Hg2Zn2SeS3 (C2)

This crystal was derived from HgZnS2 (I-42d) by replacing 25% of the S by Se in an ordered pattern.

Our DFT code relaxed the cell in HSE06, with our DFT code's soft PAW datasets, plane waves to 420 eV, Gaussian smearing of 0.02 eV, and energies, forces and stresses corrected to twice the k-points along each axis by r2SCAN's change. A copy was also relaxed with r2SCAN (our DFT code) and the machine-learned potential PET-OMAD-S.

Computing times, on virtual CPUs of a shared Intel Xeon server
Method | k-points | One run
HSE06 (our DFT code) | 4×4×4 | 2.9 min on 2 CPUs
r2SCAN (our DFT code) | 6×6×6 | 3.4 min on 1 CPU
MS-B86bl (VASP) | 6×6×6 | not given
r2SCAN+D3(BJ)-ATM (our DFT code) | 6×6×6 | 2 min on 1 CPU
PET-OMAD-S | n/a | under 1 s on 1 CPU
One run is the wall time to compute the 8-atom cell from scratch, at fixed geometry with those k-points, plus any analysis of its bands, orbitals and charges, which differs between methods. Semilocal runs correct the energies, forces and stresses of HSE06 (our DFT code) for a coarse k-mesh, and a single run's time leaves them out.

Spin-orbit coupling is left out of the properties listed below, though the crystal holds Hg. The formation energy's elemental references include the S8 molecule.

The crystal is monoclinic (C2). Its primitive cell in POSCAR format:
Hg2Zn2SeS3
1.0
-2.8987 2.875 5.691
2.8595 -2.875 5.671
2.8987 2.875 -5.691
Se S Zn Hg
1 3 2 2
Direct
0.5926 0.625 0.4676
0.3752 0.8462 0.9711
0.1552 0.125 0.5302
0.8749 0.4038 0.0291
0.2382 0.7551 0.5027
0.4976 0.4949 0.9831
0.7572 0.2448 0.504
0.0092 0.0052 0.0123

Zn has 3 S at 2.36 and 1 Se at 2.47 Å; Hg has 3 S at 2.56 to 2.58 and 1 Se at 2.64 Å.

Property | HSE06 | r2SCAN | PET-OMAD-S
Band gap (eV) | 1.41 | 0.82 | n/a
Formation energy (eV/atom) | −0.597 | −0.588 | −0.481
Volume per atom (Å³) | 23.51 | 23.30 | 22.76
Bulk modulus (GPa) | n/a | n/a | 64
Harmonic-mean electron mass (m_e) | n/a | 0.093 | n/a
Harmonic-mean hole mass (m_e) | n/a | 0.22 | n/a

In HSE06 the gap is direct. PBEsol in our DFT code disagrees on the band gap, giving 0.39 eV.

At 0 K, HSE06 finds no imaginary vibration at the zone centre. Its HSE06 energy of mixing from HgZnS2 and HgZnSe2 in the I-42d structure is +4 meV/atom.